Relaxed structures: Pt2Sn3

The amount of Bi in Pt2Sn3 was varied, by putting it in place of one Sn atom (6-fold site) in cells of 30 and 10 atoms. In each cell the atoms and the lattice relaxed.

Bi substituting for Sn (6-fold site) in Pt2Sn3 (P63/mmc), 5.56% Bi, relaxed in PBEsol (VASP):
{"group": "P-62m", "cell": {"a": 7.586, "c": 12.966}, "sites": [["Bi", "1a", 0, 0, 0], ["Pt", "6i", 0, 0.3407, 0.1079], ["Pt", "6i", 0, 0.6683, 0.3933], ["Sn", "1b", 0, 0, 0.5], ["Sn", "2c", "1/3", "2/3", 0], ["Sn", "2d", "1/3", "2/3", 0.5], ["Sn", "6i", 0, 0.3353, 0.3224], ["Sn", "6i", 0, 0.67, 0.1795]]}

Bi substituting for Sn (6-fold site) in Pt2Sn3 (P63/mmc), 16.7% Bi, relaxed in PBEsol (VASP):
10
Lattice="4.4214 0 0 -2.2107 3.829 0 0 0 12.9766" pbc="T T T"
Sn 2.211 1.276 0.891
Pt 0 2.553 1.801
Bi 0 0 3.244
Pt 0 2.553 4.687
Sn 2.211 1.276 5.598
Sn 0 2.553 7.453
Pt 2.211 1.276 8.343
Sn 0 0 9.732
Pt 2.211 1.276 11.122
Sn 0 2.553 12.011
